Relaxed structures: Al

The amount of Pb in Al was varied, by putting it in place of one Al atom in cells of 54, 27 and 16 atoms. In each cell the atoms and the lattice relaxed.

Pb substituting for Al in Al (Fm-3m), 1.85% Pb, relaxed in PBE (GPAW):
{"group": "P4/mmm", "cell": {"a": 8.721, "c": 11.961}, "sites": [["Al", "1d", 0.5, 0.5, 0.5], ["Al", "2g", 0, 0, 0.3313], ["Al", "2h", 0.5, 0.5, 0.1663], ["Al", "4j", 0.3327, 0.3327, 0], ["Al", "4k", 0.1657, 0.1657, 0.5], ["Al", "4l", 0, 0.343, 0], ["Al", "4o", 0.1663, 0.5, 0.5], ["Al", "8r", 0.174, 0.174, 0.1741], ["Al", "8r", 0.335, 0.335, 0.336], ["Al", "8s", 0, 0.3344, 0.335], ["Al", "8t", 0.1678, 0.5, 0.1687], ["Pb", "1a", 0, 0, 0]]}

Pb substituting for Al in Al (Fm-3m), 3.7% Pb, relaxed in PBE (GPAW):
{"group": "Fm-3m", "cell": {"a": 12.288}, "sites": [["Al", "24e", 0, 0, 0.3331], ["Al", "32f", 0.1667, 0.1667, 0.3333], ["Al", "48h", 0, 0.1716, 0.1716], ["Pb", "4a", 0, 0, 0]]}

Pb substituting for Al in Al (Fm-3m), 6.25% Pb, relaxed in PBE (GPAW):
{"group": "Im-3m", "cell": {"a": 8.273}, "sites": [["Al", "6b", 0, 0, 0.5], ["Al", "24h", 0, 0.2585, 0.2585], ["Pb", "2a", 0, 0, 0]]}
